Relaxed structures: MgZnO2

One point defect at a time was put into strained MgZnO2: Zn-on-Mg antisite; H interstitial. The perfect cell has 36 atoms. Its lattice was held, and the atoms relaxed.

MgZnO2 (P3m1), under -1.5% of biaxial strain in the (0001) plane, relaxed in PBEsol (VASP):
{"group": "P3m1", "cell": {"a": 3.218, "c": 5.214}, "sites": [["Mg", "1c", "2/3", "1/3", 0.003], ["O", "1a", 0, 0, 0.1175], ["O", "1c", "2/3", "1/3", 0.6233], ["Zn", "1a", 0, 0, 0.4956]]}

A neutral Zn-on-Mg antisite in MgZnO2 (P3m1), under -1.5% of biaxial strain in the (0001) plane, 36-atom cell, relaxed in PBEsol (VASP):
{"group": "R3m", "cell": {"a": 9.655, "c": 15.643}, "sites": [["Mg", "3a", 0, 0, 0.4438], ["Mg", "3a", 0, 0, 0.7758], ["Mg", "18c", 0.0002, 0.3342, 0.777], ["O", "3a", 0, 0, 0.2379], ["O", "3a", 0, 0, 0.5705], ["O", "3a", 0, 0, 0.9021], ["O", "9b", 0.2219, 0.4437, 0.4055], ["O", "9b", 0.2219, 0.1109, 0.4054], ["O", "9b", 0.2219, 0.4438, 0.7378], ["O", "18c", 0.0001, 0.3333, 0.9034], ["Zn", "3a", 0, 0, 0.1108], ["Zn", "9b", 0.2211, 0.1106, 0.9451], ["Zn", "9b", 0.2219, 0.4438, 0.9461], ["Zn", "9b", 0.222, 0.4441, 0.2794]]}

A neutral H interstitial in MgZnO2 (P3m1), under -1.5% of biaxial strain in the (0001) plane, 36-atom cell, relaxed in PBEsol (VASP):
37
Lattice="-4.8274 2.7871 5.2142 0 5.5742 -5.2142 -4.8274 -2.7871 -5.2142" pbc="T T T"
Zn -4.898 2.921 -7.683
O -4.791 2.767 -5.769
Mg -8.009 4.616 -5.391
Mg -4.798 -0.963 -5.211
Mg -6.408 1.825 -5.211
Mg -3.192 1.823 -5.177
Mg -4.794 4.626 -5.175
Mg -1.584 4.623 -5.215
H -9.158 3.953 -3.525
O -8.296 4.45 -3.373
O -4.774 -0.91 -3.248
O -6.349 1.819 -3.248
O -3.166 1.838 -3.216
O -4.824 4.595 -3.213
O -1.527 4.614 -3.236
Zn -6.391 -0.024 -2.574
Zn -3.177 5.511 -2.6
Zn -3.183 0.001 -2.527
Zn -7.921 2.584 -2.469
Zn -4.765 2.742 -2.527
Zn -1.579 2.754 -2.535
Zn -6.312 5.596 -2.507
O -6.384 -0.02 -0.591
O -3.193 -0.024 -0.559
O -4.792 2.746 -0.559
O -8.001 2.753 -0.555
O -1.576 2.756 -0.573
O -6.419 5.534 -0.58
O -3.186 5.519 -0.626
Mg -6.393 1.822 0.039
Mg -3.179 1.831 0.041
Mg -4.79 4.603 -0.001
O -6.435 1.811 2.001
O -3.187 1.826 2.023
O -4.77 4.657 1.978
Zn -4.818 2.779 2.615
O -4.815 2.767 4.588
